Relaxed structures: Cu2InAlO4

Biaxial strain was applied to Cu2InAlO4 in the (100) plane. Positive strain is tensile. Indices refer to the conventional cell of the ordered crystal (Imm2). On the hexagonal axes of the simpler crystal in which Al and In aren't told apart, (100) is of the type {11-20}. The atoms and the rest of the lattice relaxed, so that the only stress is the imposed one.

Cu2InAlO4 (Imm2), -1% biaxial strain in the (100) plane, relaxed in PBEsol (VASP):
{"group": "Imm2", "cell": {"a": 3.085, "b": 22.525, "c": 5.364}, "sites": [["Al", "4d", 0, 0.3744, 0], ["Cu", "2a", 0, 0, 0.3635], ["Cu", "2b", 0, 0.5, 0.2893], ["Cu", "4d", 0, 0.2492, 0.6726], ["In", "4d", 0, 0.1247, 0.001], ["O", "4d", 0, 0.0813, 0.3603], ["O", "4d", 0, 0.1688, 0.6403], ["O", "4d", 0, 0.33, 0.7026], ["O", "4d", 0, 0.4192, 0.2969]]}

Cu2InAlO4 (Imm2), -2% biaxial strain in the (100) plane, relaxed in PBEsol (VASP):
{"group": "Imm2", "cell": {"a": 3.115, "b": 22.298, "c": 5.31}, "sites": [["Al", "4d", 0, 0.1256, 0], ["Cu", "2a", 0, 0, 0.2914], ["Cu", "2b", 0, 0.5, 0.3619], ["Cu", "4d", 0, 0.2506, 0.6723], ["In", "4d", 0, 0.3752, 0.0009], ["O", "4d", 0, 0.0811, 0.2981], ["O", "4d", 0, 0.1696, 0.7017], ["O", "4d", 0, 0.3312, 0.639], ["O", "4d", 0, 0.4187, 0.3612]]}

Cu2InAlO4 (Imm2), -3% biaxial strain in the (100) plane, relaxed in PBEsol (VASP):
{"group": "Imm2", "cell": {"a": 3.148, "b": 22.07, "c": 5.256}, "sites": [["Al", "4d", 0, 0.1255, 0.9999], ["Cu", "2a", 0, 0, 0.7063], ["Cu", "2b", 0, 0.5, 0.6396], ["Cu", "4d", 0, 0.2505, 0.3282], ["In", "4d", 0, 0.3752, 0.9992], ["O", "4d", 0, 0.0814, 0.7004], ["O", "4d", 0, 0.1692, 0.2993], ["O", "4d", 0, 0.3312, 0.3624], ["O", "4d", 0, 0.4186, 0.6376]]}

Cu2InAlO4 (Imm2), -3% biaxial strain in the (100) plane, other dimensions held, relaxed in PBEsol (VASP):
{"group": "Imm2", "cell": {"a": 3.057, "b": 22.07, "c": 5.256}, "sites": [["Al", "4d", 0, 0.1253, 0.0001], ["Cu", "2a", 0, 0, 0.7039], ["Cu", "2b", 0, 0.5, 0.6422], ["Cu", "4d", 0, 0.2509, 0.3277], ["In", "4d", 0, 0.3749, 0.9991], ["O", "4d", 0, 0.0809, 0.7017], ["O", "4d", 0, 0.1701, 0.2969], ["O", "4d", 0, 0.3313, 0.3623], ["O", "4d", 0, 0.4188, 0.6391]]}
